Relaxed structures: InSe

In InSe, one In atom in 16 (site 1 of 2) was replaced by Mn or Ag. All runs used one cell of 32 atoms, in which the atoms and the lattice relaxed.

Mn substituting for In (site 1 of 2) in InSe (P-6m2), 1 in 16, spin-polarized, relaxed in r2SCAN+D3(BJ):
{"group": "P3m1", "cell": {"a": 8.071, "c": 16.613}, "sites": [["In", "1a", 0, 0, 0.932], ["In", "1c", "2/3", "1/3", 0.4149], ["In", "1c", "2/3", "1/3", 0.5824], ["In", "3d", 0.0018, 0.5009, 0.9147], ["In", "3d", 0.0038, 0.5019, 0.0814], ["In", "3d", 0.1671, 0.3342, 0.5833], ["In", "3d", 0.1674, 0.3349, 0.4155], ["Mn", "1a", 0, 0, 0.102], ["Se", "1a", 0, 0, 0.3415], ["Se", "1a", 0, 0, 0.6578], ["Se", "1b", "1/3", "2/3", 0.159], ["Se", "1b", "1/3", "2/3", 0.8379], ["Se", "3d", 0.3239, 0.162, 0.8452], ["Se", "3d", 0.332, 0.166, 0.1523], ["Se", "3d", 0.5001, 0.0003, 0.3396], ["Se", "3d", 0.5006, 0.0013, 0.6587]]}

Mn substituting for In (site 1 of 2) in InSe (P-6m2), 1 in 16, spin-polarized, relaxed in rVV10:
{"group": "P3m1", "cell": {"a": 8.241, "c": 16.5}, "sites": [["In", "1a", 0, 0, 0.9367], ["In", "1c", "2/3", "1/3", 0.4129], ["In", "1c", "2/3", "1/3", 0.5845], ["In", "3d", 0.0002, 0.5001, 0.9115], ["In", "3d", 0.0044, 0.5022, 0.0824], ["In", "3d", 0.1673, 0.3346, 0.5855], ["In", "3d", 0.1677, 0.3354, 0.4135], ["Mn", "1a", 0, 0, 0.106], ["Se", "1a", 0, 0, 0.338], ["Se", "1a", 0, 0, 0.6617], ["Se", "1b", "1/3", "2/3", 0.1627], ["Se", "1b", "1/3", "2/3", 0.8339], ["Se", "3d", 0.3201, 0.1601, 0.842], ["Se", "3d", 0.3277, 0.1638, 0.1545], ["Se", "3d", 0.5003, 0.0006, 0.3353], ["Se", "3d", 0.5008, 0.0017, 0.663]]}

Mn substituting for In (site 1 of 2) in InSe (P-6m2), 1 in 16, spin-polarized, relaxed in r2SCAN+rVV10:
{"group": "P3m1", "cell": {"a": 8.063, "c": 16.584}, "sites": [["In", "1a", 0, 0, 0.932], ["In", "1c", "2/3", "1/3", 0.4149], ["In", "1c", "2/3", "1/3", 0.5826], ["In", "3d", 0.0016, 0.5008, 0.9145], ["In", "3d", 0.0038, 0.5019, 0.0814], ["In", "3d", 0.1672, 0.3343, 0.5835], ["In", "3d", 0.1675, 0.335, 0.4154], ["Mn", "1a", 0, 0, 0.1022], ["Se", "1a", 0, 0, 0.341], ["Se", "1a", 0, 0, 0.6584], ["Se", "1b", "1/3", "2/3", 0.1594], ["Se", "1b", "1/3", "2/3", 0.8373], ["Se", "3d", 0.3237, 0.1619, 0.8445], ["Se", "3d", 0.3321, 0.1661, 0.1529], ["Se", "3d", 0.5002, 0.0003, 0.3391], ["Se", "3d", 0.5007, 0.0013, 0.6594]]}

Ag substituting for In (site 1 of 2) in InSe (P-6m2), 1 in 16, relaxed in r2SCAN+D3(BJ):
{"group": "P3m1", "cell": {"a": 8.12, "c": 16.389}, "sites": [["Ag", "1a", 0, 0, 0.0868], ["In", "1a", 0, 0, 0.9221], ["In", "1c", "2/3", "1/3", 0.4132], ["In", "1c", "2/3", "1/3", 0.583], ["In", "3d", 0.0046, 0.5023, 0.9187], ["In", "3d", 0.1672, 0.3344, 0.4135], ["In", "3d", 0.1673, 0.3345, 0.5838], ["In", "3d", 0.5013, 0.0025, 0.0874], ["Se", "1a", 0, 0, 0.3395], ["Se", "1a", 0, 0, 0.6583], ["Se", "1b", "1/3", "2/3", 0.1595], ["Se", "1b", "1/3", "2/3", 0.839], ["Se", "3d", 0.3302, 0.1651, 0.8451], ["Se", "3d", 0.3305, 0.1652, 0.1534], ["Se", "3d", 0.5003, 0.0006, 0.338], ["Se", "3d", 0.5007, 0.0014, 0.6596]]}

Ag substituting for In (site 1 of 2) in InSe (P-6m2), 1 in 16, relaxed in rVV10:
{"group": "P3m1", "cell": {"a": 8.288, "c": 16.356}, "sites": [["Ag", "1a", 0, 0, 0.0887], ["In", "1a", 0, 0, 0.9213], ["In", "1c", "2/3", "1/3", 0.4116], ["In", "1c", "2/3", "1/3", 0.5849], ["In", "3d", 0.0022, 0.5011, 0.9165], ["In", "3d", 0.1673, 0.3346, 0.412], ["In", "3d", 0.1673, 0.3347, 0.5857], ["In", "3d", 0.5023, 0.0046, 0.089], ["Se", "1a", 0, 0, 0.3364], ["Se", "1a", 0, 0, 0.6617], ["Se", "1b", "1/3", "2/3", 0.1615], ["Se", "1b", "1/3", "2/3", 0.8365], ["Se", "3d", 0.3299, 0.165, 0.1576], ["Se", "3d", 0.3305, 0.1653, 0.8404], ["Se", "3d", 0.5004, 0.0007, 0.3346], ["Se", "3d", 0.5007, 0.0015, 0.6634]]}

Ag substituting for In (site 1 of 2) in InSe (P-6m2), 1 in 16, relaxed in r2SCAN+rVV10:
{"group": "P3m1", "cell": {"a": 8.112, "c": 16.357}, "sites": [["Ag", "1a", 0, 0, 0.0869], ["In", "1a", 0, 0, 0.9223], ["In", "1c", "2/3", "1/3", 0.413], ["In", "1c", "2/3", "1/3", 0.5831], ["In", "3d", 0.0043, 0.5021, 0.9184], ["In", "3d", 0.1672, 0.3345, 0.4133], ["In", "3d", 0.1673, 0.3346, 0.584], ["In", "3d", 0.5013, 0.0027, 0.0875], ["Se", "1a", 0, 0, 0.339], ["Se", "1a", 0, 0, 0.6588], ["Se", "1b", "1/3", "2/3", 0.1599], ["Se", "1b", "1/3", "2/3", 0.8385], ["Se", "3d", 0.33, 0.165, 0.8445], ["Se", "3d", 0.3303, 0.1651, 0.1541], ["Se", "3d", 0.5003, 0.0006, 0.3374], ["Se", "3d", 0.5007, 0.0014, 0.6603]]}
